Relaxed structures: Al5As2P3

Biaxial strain was applied to Al5As2P3 in the (0001) plane. Positive strain is tensile. Indices refer to the conventional cell of the ordered crystal (R3m). On the cubic axes of the simpler crystal in which As and P aren't told apart, (0001) is of the type {111}. The atoms and the rest of the lattice relaxed, so that the only stress is the imposed one.

Al5As2P3 (R3m), relaxed in LDA (VASP):
{"group": "R3m", "cell": {"a": 3.905, "c": 47.831}, "sites": [["Al", "3a", 0, 0, 0.2023], ["Al", "3a", 0, 0, 0.3977], ["Al", "3a", 0, 0, 0.6008], ["Al", "3a", 0, 0, 0.8], ["Al", "3a", 0, 0, 0.9993], ["As", "3a", 0, 0, 0.4487], ["As", "3a", 0, 0, 0.851], ["P", "3a", 0, 0, 0.0486], ["P", "3a", 0, 0, 0.2516], ["P", "3a", 0, 0, 0.6501]]}

Al5As2P3 (R3m), relaxed in SCAN+rVV10 (VASP):
{"group": "R3m", "cell": {"a": 3.918, "c": 47.986}, "sites": [["Al", "3a", 0, 0, 0.0006], ["Al", "3a", 0, 0, 0.2001], ["Al", "3a", 0, 0, 0.3992], ["Al", "3a", 0, 0, 0.6022], ["Al", "3a", 0, 0, 0.7978], ["As", "3a", 0, 0, 0.1492], ["As", "3a", 0, 0, 0.5513], ["P", "3a", 0, 0, 0.3498], ["P", "3a", 0, 0, 0.7484], ["P", "3a", 0, 0, 0.9513]]}

Al5As2P3 (R3m), -1.5% biaxial strain in the (0001) plane, relaxed in r2SCAN (our DFT code):
{"group": "R3m", "cell": {"a": 3.871, "c": 48.502}, "sites": [["Al", "3a", 0, 0, 0.2024], ["Al", "3a", 0, 0, 0.398], ["Al", "3a", 0, 0, 0.6009], ["Al", "3a", 0, 0, 0.8002], ["Al", "3a", 0, 0, 0.9995], ["As", "3a", 0, 0, 0.4486], ["As", "3a", 0, 0, 0.8507], ["P", "3a", 0, 0, 0.0484], ["P", "3a", 0, 0, 0.2513], ["P", "3a", 0, 0, 0.6498]]}

Al5As2P3 (R3m), -1.5% biaxial strain in the (0001) plane, relaxed in PBEsol (our DFT code):
{"group": "R3m", "cell": {"a": 3.866, "c": 48.483}, "sites": [["Al", "3a", 0, 0, 0.2026], ["Al", "3a", 0, 0, 0.3979], ["Al", "3a", 0, 0, 0.601], ["Al", "3a", 0, 0, 0.8003], ["Al", "3a", 0, 0, 0.9995], ["As", "3a", 0, 0, 0.4484], ["As", "3a", 0, 0, 0.8507], ["P", "3a", 0, 0, 0.0484], ["P", "3a", 0, 0, 0.2514], ["P", "3a", 0, 0, 0.6499]]}

Al5As2P3 (R3m), -1.5% biaxial strain in the (0001) plane, relaxed in r2SCAN+D4 (our DFT code):
{"group": "R3m", "cell": {"a": 3.859, "c": 48.367}, "sites": [["Al", "3a", 0, 0, 0.2024], ["Al", "3a", 0, 0, 0.398], ["Al", "3a", 0, 0, 0.6009], ["Al", "3a", 0, 0, 0.8003], ["Al", "3a", 0, 0, 0.9995], ["As", "3a", 0, 0, 0.4485], ["As", "3a", 0, 0, 0.8507], ["P", "3a", 0, 0, 0.0484], ["P", "3a", 0, 0, 0.2513], ["P", "3a", 0, 0, 0.6498]]}

Al5As2P3 (R3m), -1.5% biaxial strain in the (0001) plane, relaxed in HSE06 (our DFT code):
{"group": "R3m", "cell": {"a": 3.87, "c": 48.521}, "sites": [["Al", "3a", 0, 0, 0.2025], ["Al", "3a", 0, 0, 0.398], ["Al", "3a", 0, 0, 0.601], ["Al", "3a", 0, 0, 0.8003], ["Al", "3a", 0, 0, 0.9995], ["As", "3a", 0, 0, 0.4485], ["As", "3a", 0, 0, 0.8507], ["P", "3a", 0, 0, 0.0484], ["P", "3a", 0, 0, 0.2514], ["P", "3a", 0, 0, 0.6498]]}

Al5As2P3 (R3m), -0.75% biaxial strain in the (0001) plane, relaxed in r2SCAN (our DFT code):
{"group": "R3m", "cell": {"a": 3.9, "c": 48.315}, "sites": [["Al", "3a", 0, 0, 0.0006], ["Al", "3a", 0, 0, 0.1999], ["Al", "3a", 0, 0, 0.3992], ["Al", "3a", 0, 0, 0.6021], ["Al", "3a", 0, 0, 0.7977], ["As", "3a", 0, 0, 0.1492], ["As", "3a", 0, 0, 0.5513], ["P", "3a", 0, 0, 0.35], ["P", "3a", 0, 0, 0.7486], ["P", "3a", 0, 0, 0.9515]]}

Al5As2P3 (R3m), -0.75% biaxial strain in the (0001) plane, relaxed in PBEsol (our DFT code):
{"group": "R3m", "cell": {"a": 3.896, "c": 48.277}, "sites": [["Al", "3a", 0, 0, 0.2024], ["Al", "3a", 0, 0, 0.3978], ["Al", "3a", 0, 0, 0.6009], ["Al", "3a", 0, 0, 0.8001], ["Al", "3a", 0, 0, 0.9994], ["As", "3a", 0, 0, 0.4486], ["As", "3a", 0, 0, 0.8509], ["P", "3a", 0, 0, 0.0485], ["P", "3a", 0, 0, 0.2515], ["P", "3a", 0, 0, 0.65]]}

Al5As2P3 (R3m), -0.75% biaxial strain in the (0001) plane, relaxed in r2SCAN+D4 (our DFT code):
{"group": "R3m", "cell": {"a": 3.889, "c": 48.177}, "sites": [["Al", "3a", 0, 0, 0.2023], ["Al", "3a", 0, 0, 0.3979], ["Al", "3a", 0, 0, 0.6008], ["Al", "3a", 0, 0, 0.8001], ["Al", "3a", 0, 0, 0.9994], ["As", "3a", 0, 0, 0.4487], ["As", "3a", 0, 0, 0.8508], ["P", "3a", 0, 0, 0.0485], ["P", "3a", 0, 0, 0.2514], ["P", "3a", 0, 0, 0.65]]}

Al5As2P3 (R3m), -0.75% biaxial strain in the (0001) plane, relaxed in HSE06 (our DFT code):
{"group": "R3m", "cell": {"a": 3.9, "c": 48.329}, "sites": [["Al", "3a", 0, 0, 0.0006], ["Al", "3a", 0, 0, 0.1999], ["Al", "3a", 0, 0, 0.3991], ["Al", "3a", 0, 0, 0.6022], ["Al", "3a", 0, 0, 0.7976], ["As", "3a", 0, 0, 0.1491], ["As", "3a", 0, 0, 0.5514], ["P", "3a", 0, 0, 0.35], ["P", "3a", 0, 0, 0.7485], ["P", "3a", 0, 0, 0.9515]]}

Al5As2P3 (R3m), +0.75% biaxial strain in the (0001) plane, relaxed in r2SCAN (our DFT code):
{"group": "R3m", "cell": {"a": 3.959, "c": 47.956}, "sites": [["Al", "3a", 0, 0, 0.2021], ["Al", "3a", 0, 0, 0.3977], ["Al", "3a", 0, 0, 0.6006], ["Al", "3a", 0, 0, 0.7999], ["Al", "3a", 0, 0, 0.9992], ["As", "3a", 0, 0, 0.4489], ["As", "3a", 0, 0, 0.8511], ["P", "3a", 0, 0, 0.0487], ["P", "3a", 0, 0, 0.2516], ["P", "3a", 0, 0, 0.6501]]}

Al5As2P3 (R3m), +0.75% biaxial strain in the (0001) plane, relaxed in PBEsol (our DFT code):
{"group": "R3m", "cell": {"a": 3.955, "c": 47.878}, "sites": [["Al", "3a", 0, 0, 0.0009], ["Al", "3a", 0, 0, 0.2001], ["Al", "3a", 0, 0, 0.3994], ["Al", "3a", 0, 0, 0.6024], ["Al", "3a", 0, 0, 0.7978], ["As", "3a", 0, 0, 0.1489], ["As", "3a", 0, 0, 0.5512], ["P", "3a", 0, 0, 0.3498], ["P", "3a", 0, 0, 0.7483], ["P", "3a", 0, 0, 0.9513]]}

Al5As2P3 (R3m), +0.75% biaxial strain in the (0001) plane, relaxed in r2SCAN+D4 (our DFT code):
{"group": "R3m", "cell": {"a": 3.948, "c": 47.811}, "sites": [["Al", "3a", 0, 0, 0.0008], ["Al", "3a", 0, 0, 0.2001], ["Al", "3a", 0, 0, 0.3994], ["Al", "3a", 0, 0, 0.6023], ["Al", "3a", 0, 0, 0.7979], ["As", "3a", 0, 0, 0.1489], ["As", "3a", 0, 0, 0.5511], ["P", "3a", 0, 0, 0.3498], ["P", "3a", 0, 0, 0.7484], ["P", "3a", 0, 0, 0.9513]]}

Al5As2P3 (R3m), +0.75% biaxial strain in the (0001) plane, relaxed in HSE06 (our DFT code):
{"group": "R3m", "cell": {"a": 3.959, "c": 47.96}, "sites": [["Al", "3a", 0, 0, 0.0008], ["Al", "3a", 0, 0, 0.2001], ["Al", "3a", 0, 0, 0.3994], ["Al", "3a", 0, 0, 0.6024], ["Al", "3a", 0, 0, 0.7978], ["As", "3a", 0, 0, 0.1489], ["As", "3a", 0, 0, 0.5511], ["P", "3a", 0, 0, 0.3498], ["P", "3a", 0, 0, 0.7483], ["P", "3a", 0, 0, 0.9513]]}

Al5As2P3 (R3m), +1.5% biaxial strain in the (0001) plane, relaxed in r2SCAN (our DFT code):
{"group": "R3m", "cell": {"a": 3.989, "c": 47.784}, "sites": [["Al", "3a", 0, 0, 0.0009], ["Al", "3a", 0, 0, 0.2002], ["Al", "3a", 0, 0, 0.3995], ["Al", "3a", 0, 0, 0.6024], ["Al", "3a", 0, 0, 0.798], ["As", "3a", 0, 0, 0.1488], ["As", "3a", 0, 0, 0.5509], ["P", "3a", 0, 0, 0.3498], ["P", "3a", 0, 0, 0.7483], ["P", "3a", 0, 0, 0.9512]]}

Al5As2P3 (R3m), +1.5% biaxial strain in the (0001) plane, relaxed in PBEsol (our DFT code):
{"group": "R3m", "cell": {"a": 3.984, "c": 47.687}, "sites": [["Al", "3a", 0, 0, 0.001], ["Al", "3a", 0, 0, 0.2002], ["Al", "3a", 0, 0, 0.3995], ["Al", "3a", 0, 0, 0.6025], ["Al", "3a", 0, 0, 0.7979], ["As", "3a", 0, 0, 0.1488], ["As", "3a", 0, 0, 0.551], ["P", "3a", 0, 0, 0.3497], ["P", "3a", 0, 0, 0.7482], ["P", "3a", 0, 0, 0.9512]]}

Al5As2P3 (R3m), +1.5% biaxial strain in the (0001) plane, relaxed in LDA (VASP):
{"group": "R3m", "cell": {"a": 3.964, "c": 47.444}, "sites": [["Al", "3a", 0, 0, 0.001], ["Al", "3a", 0, 0, 0.2002], ["Al", "3a", 0, 0, 0.3995], ["Al", "3a", 0, 0, 0.6025], ["Al", "3a", 0, 0, 0.7979], ["As", "3a", 0, 0, 0.1488], ["As", "3a", 0, 0, 0.551], ["P", "3a", 0, 0, 0.3497], ["P", "3a", 0, 0, 0.7482], ["P", "3a", 0, 0, 0.9512]]}

Al5As2P3 (R3m), +1.5% biaxial strain in the (0001) plane, relaxed in r2SCAN+D4 (our DFT code):
{"group": "R3m", "cell": {"a": 3.977, "c": 47.636}, "sites": [["Al", "3a", 0, 0, 0.0009], ["Al", "3a", 0, 0, 0.2002], ["Al", "3a", 0, 0, 0.3995], ["Al", "3a", 0, 0, 0.6024], ["Al", "3a", 0, 0, 0.798], ["As", "3a", 0, 0, 0.1488], ["As", "3a", 0, 0, 0.551], ["P", "3a", 0, 0, 0.3497], ["P", "3a", 0, 0, 0.7483], ["P", "3a", 0, 0, 0.9512]]}

Al5As2P3 (R3m), +1.5% biaxial strain in the (0001) plane, relaxed in SCAN+rVV10 (VASP):
{"group": "R3m", "cell": {"a": 3.977, "c": 47.627}, "sites": [["Al", "3a", 0, 0, 0.2019], ["Al", "3a", 0, 0, 0.3976], ["Al", "3a", 0, 0, 0.6006], ["Al", "3a", 0, 0, 0.7996], ["Al", "3a", 0, 0, 0.9993], ["As", "3a", 0, 0, 0.449], ["As", "3a", 0, 0, 0.851], ["P", "3a", 0, 0, 0.049], ["P", "3a", 0, 0, 0.2517], ["P", "3a", 0, 0, 0.6504]]}

Al5As2P3 (R3m), +1.5% biaxial strain in the (0001) plane, relaxed in HSE06 (our DFT code):
{"group": "R3m", "cell": {"a": 3.988, "c": 47.783}, "sites": [["Al", "3a", 0, 0, 0.2021], ["Al", "3a", 0, 0, 0.3975], ["Al", "3a", 0, 0, 0.6005], ["Al", "3a", 0, 0, 0.7998], ["Al", "3a", 0, 0, 0.9991], ["As", "3a", 0, 0, 0.449], ["As", "3a", 0, 0, 0.8512], ["P", "3a", 0, 0, 0.0488], ["P", "3a", 0, 0, 0.2517], ["P", "3a", 0, 0, 0.6502]]}

Al5As2P3 (R3m), +1.5% biaxial strain in the (0001) plane, other dimensions held, relaxed in r2SCAN (our DFT code):
{"group": "R3m", "cell": {"a": 3.989, "c": 48.133}, "sites": [["Al", "3a", 0, 0, 0.0008], ["Al", "3a", 0, 0, 0.2001], ["Al", "3a", 0, 0, 0.3994], ["Al", "3a", 0, 0, 0.6023], ["Al", "3a", 0, 0, 0.798], ["As", "3a", 0, 0, 0.1489], ["As", "3a", 0, 0, 0.551], ["P", "3a", 0, 0, 0.3498], ["P", "3a", 0, 0, 0.7484], ["P", "3a", 0, 0, 0.9512]]}

Al5As2P3 (R3m), +1.5% biaxial strain in the (0001) plane, other dimensions held, relaxed in PBEsol (our DFT code):
{"group": "R3m", "cell": {"a": 3.984, "c": 48.075}, "sites": [["Al", "3a", 0, 0, 0.0009], ["Al", "3a", 0, 0, 0.2001], ["Al", "3a", 0, 0, 0.3994], ["Al", "3a", 0, 0, 0.6024], ["Al", "3a", 0, 0, 0.7978], ["As", "3a", 0, 0, 0.1488], ["As", "3a", 0, 0, 0.5511], ["P", "3a", 0, 0, 0.3498], ["P", "3a", 0, 0, 0.7483], ["P", "3a", 0, 0, 0.9513]]}

Al5As2P3 (R3m), +1.5% biaxial strain in the (0001) plane, other dimensions held, relaxed in r2SCAN+D4 (our DFT code):
{"group": "R3m", "cell": {"a": 3.977, "c": 47.992}, "sites": [["Al", "3a", 0, 0, 0.0008], ["Al", "3a", 0, 0, 0.2001], ["Al", "3a", 0, 0, 0.3994], ["Al", "3a", 0, 0, 0.6023], ["Al", "3a", 0, 0, 0.7979], ["As", "3a", 0, 0, 0.1489], ["As", "3a", 0, 0, 0.551], ["P", "3a", 0, 0, 0.3498], ["P", "3a", 0, 0, 0.7484], ["P", "3a", 0, 0, 0.9512]]}

Al5As2P3 (R3m), +1.5% biaxial strain in the (0001) plane, other dimensions held, relaxed in HSE06 (our DFT code):
{"group": "R3m", "cell": {"a": 3.988, "c": 48.142}, "sites": [["Al", "3a", 0, 0, 0.2021], ["Al", "3a", 0, 0, 0.3976], ["Al", "3a", 0, 0, 0.6006], ["Al", "3a", 0, 0, 0.7999], ["Al", "3a", 0, 0, 0.9991], ["As", "3a", 0, 0, 0.4489], ["As", "3a", 0, 0, 0.8512], ["P", "3a", 0, 0, 0.0487], ["P", "3a", 0, 0, 0.2517], ["P", "3a", 0, 0, 0.6502]]}
